Relaxed structures: Pb3CdZnSe5

In Pb3CdZnSe5, a fraction x of the Pb atoms was replaced by Sn. Every composition used one cell of 10 atoms with 3 of these sites, and the atoms and the lattice relaxed.

Pb3CdZnSe5 (Cm), unstable to distortion according to a learned potential, relaxed in PBE (VASP):
{"group": "Cm", "cell": {"a": 14.036, "b": 4.11, "c": 10.544, "beta": 115.91}, "sites": [["Cd", "2a", 0.3203, 0.5, 0.74], ["Pb", "2a", 0.0004, 0, 0.5046], ["Pb", "2a", 0.1051, 0.5, 0.9074], ["Pb", "2a", 0.2096, 0, 0.3034], ["Se", "2a", 0.0822, 0.5, 0.3685], ["Se", "2a", 0.1913, 0, 0.7693], ["Se", "2a", 0.3079, 0.5, 0.1649], ["Se", "2a", 0.3776, 0, 0.6015], ["Se", "2a", 0.4815, 0.5, 0.0075], ["Zn", "2a", 0.4241, 0, 0.1327]]}
